Relaxed structures: PdAu3In2

In PdAu3In2, one Au atom in 18 (next to 8 Au, 3 In and 1 Pd) was replaced by Li, Ag or Cd. All runs used one cell of 36 atoms, in which the atoms and the lattice relaxed.

PdAu3In2 (C2/m), relaxed in r2SCAN (doubtful: the k-mesh, or the interpolation on it, may be too coarse):
{"group": "C2/m", "cell": {"a": 13.145, "b": 3.848, "c": 9.632, "beta": 112.81}, "sites": [["Au", "4i", 0.0563, 0, 0.3925], ["Au", "4i", 0.122, 0.5, 0.6356], ["Au", "4i", 0.212, 0.5, 0.3738], ["In", "4i", 0.009, 0.5, 0.8462], ["In", "4i", 0.2161, 0, 0.8633], ["Pd", "4i", 0.1187, 0, 0.0718]]}

PdAu3In2 (C2/m), relaxed in PBEsol (doubtful: the k-mesh, or the interpolation on it, may be too coarse):
{"group": "C2/m", "cell": {"a": 12.977, "b": 3.865, "c": 9.478, "beta": 114.03}, "sites": [["Au", "4i", 0.0508, 0, 0.3857], ["Au", "4i", 0.1237, 0.5, 0.6295], ["Au", "4i", 0.211, 0.5, 0.3756], ["In", "4i", 0.0133, 0.5, 0.8514], ["In", "4i", 0.2132, 0, 0.8621], ["Pd", "4i", 0.1221, 0, 0.0834]]}

Li substituting for Au (next to 8 Au, 3 In and 1 Pd) in PdAu3In2 (C2/m), 1 in 18, relaxed in r2SCAN (doubtful: the k-mesh, or the interpolation on it, may be too coarse):
36
Lattice="-6.5305 -5.8658 0.0631 -6.5305 5.8658 0.0631 4.1452 0 -8.7443" pbc="T T T"
Pd -1.039 -1.964 -8.06
Pd -1.039 1.964 -8.06
Pd -7.59 0 -7.899
In 0.831 0 -7.484
In -3.107 -3.872 -7.369
In -5.686 -1.903 -7.399
In -3.112 0 -7.412
In -5.686 1.903 -7.399
In -3.107 3.872 -7.369
Au -5.571 -3.902 -5.435
Au -7.662 -1.918 -5.364
Au -1.185 0 -5.449
Au -7.662 1.918 -5.364
Au -5.571 3.902 -5.435
Au -3.463 -1.876 -5.347
Au -9.864 0 -5.318
Au -3.463 1.876 -5.347
Li -5.615 0 -5.091
Au 0.946 0 -3.367
Au -5.608 -1.979 -3.274
Au -1.253 -1.947 -3.306
Au -1.253 1.947 -3.306
Au -5.608 1.979 -3.274
Au -3.378 -3.91 -3.229
Au -7.742 0 -3.218
Au -3.421 0 -3.172
Au -3.378 3.91 -3.229
In -5.744 0 -1.263
In -5.79 -3.947 -1.237
In -3.151 -1.989 -1.187
In -3.151 1.989 -1.187
In -5.79 3.947 -1.237
In -9.716 0 -1.138
Pd -7.786 -1.941 -0.628
Pd -1.281 0 -0.646
Pd -7.786 1.941 -0.628

Li substituting for Au (next to 8 Au, 3 In and 1 Pd) in PdAu3In2 (C2/m), 1 in 18, relaxed in PBEsol (doubtful: the k-mesh, or the interpolation on it, may be too coarse):
36
Lattice="-6.4456 -5.86 0.0601 -6.4456 5.86 0.0601 4.0887 0 -8.5976" pbc="T T T"
Pd -1.059 -1.969 -7.839
Pd -1.059 1.969 -7.839
Pd -7.543 0 -7.697
In 0.823 0 -7.374
In -3.117 -3.866 -7.272
In -5.614 -1.889 -7.278
In -3.107 0 -7.311
In -5.614 1.889 -7.278
In -3.117 3.866 -7.272
Au -5.503 -3.899 -5.327
Au -7.583 -1.93 -5.265
Au -3.408 -1.88 -5.272
Au -9.743 0 -5.252
Au -1.175 0 -5.348
Au -7.583 1.93 -5.265
Au -3.408 1.88 -5.272
Au -5.503 3.899 -5.327
Li -5.543 0 -5.024
Au -1.216 -1.942 -3.251
Au 0.956 0 -3.286
Au -1.216 1.942 -3.251
Au -3.318 -3.902 -3.205
Au -5.515 -1.967 -3.208
Au -7.631 0 -3.171
Au -5.515 1.967 -3.208
Au -3.318 3.902 -3.205
Au -3.348 0 -3.135
In -5.683 -3.933 -1.193
In -3.131 -1.994 -1.159
In -5.634 0 -1.215
In -3.131 1.994 -1.159
In -5.683 3.933 -1.193
In -9.614 0 -1.122
Pd -7.669 -1.931 -0.7
Pd -1.253 0 -0.724
Pd -7.669 1.931 -0.7

Ag substituting for Au (next to 8 Au, 3 In and 1 Pd) in PdAu3In2 (C2/m), 1 in 18, relaxed in r2SCAN (doubtful: the k-mesh, or the interpolation on it, may be too coarse):
36
Lattice="-6.5695 -5.8083 -0.0735 -6.5695 5.8083 -0.0735 3.9833 0 -8.7595" pbc="T T T"
Pd -1.294 -1.92 -8.187
Pd -7.827 0 -8.194
Pd -1.294 1.92 -8.187
In -5.942 -1.952 -7.661
In -5.942 1.952 -7.661
In 0.625 0 -7.575
In -3.303 -3.868 -7.497
In -3.334 0 -7.527
In -3.303 3.868 -7.497
Au -5.637 -3.872 -5.636
Au -7.858 -1.988 -5.598
Ag -5.733 0 -5.553
Au -7.858 1.988 -5.598
Au -5.637 3.872 -5.636
Au -9.959 0 -5.489
Au -1.299 0 -5.548
Au -3.469 -1.905 -5.428
Au -3.469 1.905 -5.428
Au -5.76 -1.973 -3.47
Au -5.76 1.973 -3.47
Au -7.864 0 -3.412
Au 0.862 0 -3.436
Au -3.485 -3.861 -3.265
Au -1.308 -1.888 -3.307
Au -3.562 0 -3.291
Au -1.308 1.888 -3.307
Au -3.485 3.861 -3.265
In -5.819 -3.903 -1.392
In -5.854 0 -1.42
In -5.819 3.903 -1.392
In -3.2 -1.915 -1.253
In -9.744 0 -1.317
In -3.2 1.915 -1.253
Pd -7.848 -1.966 -0.762
Pd -7.848 1.966 -0.762
Pd -1.265 0 -0.641

Ag substituting for Au (next to 8 Au, 3 In and 1 Pd) in PdAu3In2 (C2/m), 1 in 18, relaxed in PBEsol (doubtful: the k-mesh, or the interpolation on it, may be too coarse):
36
Lattice="-6.4772 -5.8171 -0.0364 -6.4772 5.8171 -0.0364 3.9751 0 -8.6073" pbc="T T T"
Pd -1.242 -1.93 -7.925
Pd -7.695 0 -7.904
Pd -1.242 1.93 -7.925
In -5.794 -1.948 -7.465
In -5.794 1.948 -7.465
In -3.253 -3.875 -7.368
In -3.273 0 -7.393
In 0.679 0 -7.424
In -3.253 3.875 -7.368
Au -5.577 -3.882 -5.45
Au -5.577 3.882 -5.45
Au -7.737 -1.974 -5.425
Au -9.839 0 -5.372
Ag -5.633 0 -5.398
Au -1.272 0 -5.41
Au -7.737 1.974 -5.425
Au -3.422 -1.919 -5.346
Au -3.422 1.919 -5.346
Au -5.615 -1.962 -3.334
Au -7.721 0 -3.306
Au 0.907 0 -3.319
Au -5.615 1.962 -3.334
Au -3.382 -3.866 -3.225
Au -1.247 -1.901 -3.25
Au -3.439 0 -3.246
Au -1.247 1.901 -3.25
Au -3.382 3.866 -3.225
In -5.701 -3.899 -1.299
In -5.724 0 -1.323
In -5.701 3.899 -1.299
In -3.173 -1.925 -1.215
In -9.635 0 -1.245
In -3.173 1.925 -1.215
Pd -7.726 -1.96 -0.792
Pd -7.726 1.96 -0.792
Pd -1.241 0 -0.717

Cd substituting for Au (next to 8 Au, 3 In and 1 Pd) in PdAu3In2 (C2/m), 1 in 18, relaxed in r2SCAN (doubtful: the k-mesh, or the interpolation on it, may be too coarse):
36
Lattice="-6.5816 -5.8065 -0.0057 -6.5816 5.8065 -0.0057 4.0842 0 -8.827" pbc="T T T"
Pd -1.204 -1.916 -8.218
Pd -1.204 1.916 -8.218
Pd -7.72 0 -8.107
In -5.856 -1.997 -7.651
In -5.856 1.997 -7.651
In -3.229 0 -7.55
In 0.715 0 -7.611
In -3.214 -3.863 -7.484
In -3.214 3.863 -7.484
Au -5.527 -3.897 -5.59
Au -1.205 0 -5.57
Au -5.527 3.897 -5.59
Au -7.784 -2.059 -5.546
Au -7.784 2.059 -5.546
Au -3.43 -1.877 -5.428
Au -9.855 0 -5.406
Cd -5.77 0 -5.403
Au -3.43 1.877 -5.428
Au -5.758 -2.021 -3.386
Au 0.915 0 -3.45
Au -5.758 2.021 -3.386
Au -1.304 -1.847 -3.305
Au -7.868 0 -3.312
Au -3.566 0 -3.274
Au -1.304 1.847 -3.305
Au -3.456 -3.856 -3.245
Au -3.456 3.856 -3.245
In -5.855 0 -1.369
In -5.845 -3.929 -1.314
In -5.845 3.929 -1.314
In -3.212 -1.908 -1.243
In -9.778 0 -1.219
In -3.212 1.908 -1.243
Pd -7.874 -1.965 -0.699
Pd -7.874 1.965 -0.699
Pd -1.278 0 -0.604

Cd substituting for Au (next to 8 Au, 3 In and 1 Pd) in PdAu3In2 (C2/m), 1 in 18, relaxed in PBEsol (doubtful: the k-mesh, or the interpolation on it, may be too coarse):
36
Lattice="-6.489 -5.8196 0.0538 -6.489 5.8196 0.0538 4.1065 0 -8.6845" pbc="T T T"
Pd -1.117 -1.917 -7.942
Pd -1.117 1.917 -7.942
Pd -7.555 0 -7.772
In 0.814 0 -7.453
In -5.681 -1.994 -7.43
In -3.147 0 -7.41
In -5.681 1.994 -7.43
In -3.13 -3.864 -7.343
In -3.13 3.864 -7.343
Au -5.467 -3.905 -5.375
Au -1.164 0 -5.436
Au -5.467 3.905 -5.375
Au -7.656 -2.05 -5.321
Au -3.384 -1.886 -5.338
Au -9.735 0 -5.274
Au -3.384 1.886 -5.338
Au -7.656 2.05 -5.321
Cd -5.656 0 -5.239
Au 0.999 0 -3.323
Au -3.323 -3.856 -3.204
Au -5.594 -2.012 -3.215
Au -1.224 -1.841 -3.245
Au -7.716 0 -3.196
Au -3.433 0 -3.215
Au -1.224 1.841 -3.245
Au -5.594 2.012 -3.215
Au -3.323 3.856 -3.204
In -5.723 0 -1.25
In -5.723 -3.929 -1.193
In -3.18 -1.922 -1.194
In -3.18 1.922 -1.194
In -5.723 3.929 -1.193
In -9.666 0 -1.12
Pd -7.746 -1.959 -0.71
Pd -1.253 0 -0.676
Pd -7.746 1.959 -0.71
